Relaxed structures: GeSiO4

Films of GeSiO4 were cut with (010) or (100) faces. Each has the bulk's composition, and bare surfaces. Indices refer to the conventional cell of the ordered crystal (Cmmm). On the tetragonal axes of the simpler crystal in which Si and Ge aren't told apart, (010) is of the type {110} and (100) is of the type {110}. The in-plane lattice was held at the bulk's, and all atoms relaxed.

The (100) surface of GeSiO4 (Cmmm), 12.1 Å film, relaxed in PBEsol (Quantum ESPRESSO):
24
Lattice="2.7826 0 0 0 6.1338 0 0 0 24.5651" pbc="T T F"
O 1.391 3.067 6.41
Ge 0 3.067 7.512
O 0 1.089 7.617
O 0 5.045 7.617
Si 1.391 0 7.896
O 1.391 3.067 8.904
O 1.391 0 9.583
Si 1.391 3.067 10.64
O 0 1.917 10.736
O 0 4.217 10.736
Ge 0 0 10.861
O 1.391 0 12.054
O 1.391 3.067 12.512
Ge 0 3.067 13.704
O 0 1.15 13.829
O 0 4.984 13.829
Si 1.391 0 13.925
O 1.391 3.067 14.982
O 1.391 0 15.661
Si 1.391 3.067 16.67
O 0 1.978 16.948
O 0 4.156 16.948
Ge 0 0 17.053
O 1.391 0 18.155
